Relaxed structures: Sb4Se3Te3

In Sb4Se3Te3, every Sb atom was replaced by Sc or Bi. Each began in the structure of Sb4Se3Te3, and the atoms and the lattice relaxed within its symmetry.

Sb4Se3Te3 (Cm), unstable to distortion according to a learned potential, relaxed in PBE+D3(BJ) (VASP):
{"group": "Cm", "cell": {"a": 14.759, "b": 4.107, "c": 9.453, "beta": 95.1}, "sites": [["Sb", "2a", 0.0217, 0, 0.7926], ["Sb", "2a", 0.2255, 0, 0.1852], ["Sb", "2a", 0.2637, 0.5, 0.7953], ["Sb", "2a", 0.4848, 0.5, 0.2142], ["Se", "2a", 0.1383, 0.5, 0.9801], ["Se", "2a", 0.1647, 0, 0.6383], ["Se", "2a", 0.4339, 0, 0.6443], ["Te", "2a", 0.077, 0.5, 0.3864], ["Te", "2a", 0.3242, 0.5, 0.3701], ["Te", "2a", 0.3662, 0, 0.9935]]}

Bi4Se3Te3 (Cm), unstable to distortion according to a learned potential, relaxed in PBE+D3(BJ) (VASP):
{"group": "Cm", "cell": {"a": 15.213, "b": 4.181, "c": 9.472, "beta": 93.86}, "sites": [["Bi", "2a", 0.0253, 0, 0.7955], ["Bi", "2a", 0.2233, 0, 0.1973], ["Bi", "2a", 0.2663, 0.5, 0.7832], ["Bi", "2a", 0.4788, 0.5, 0.2114], ["Se", "2a", 0.1396, 0.5, 0.9821], ["Se", "2a", 0.1681, 0, 0.6291], ["Se", "2a", 0.4364, 0, 0.6422], ["Te", "2a", 0.0747, 0.5, 0.3829], ["Te", "2a", 0.3224, 0.5, 0.3829], ["Te", "2a", 0.3652, 0, 0.9934]]}
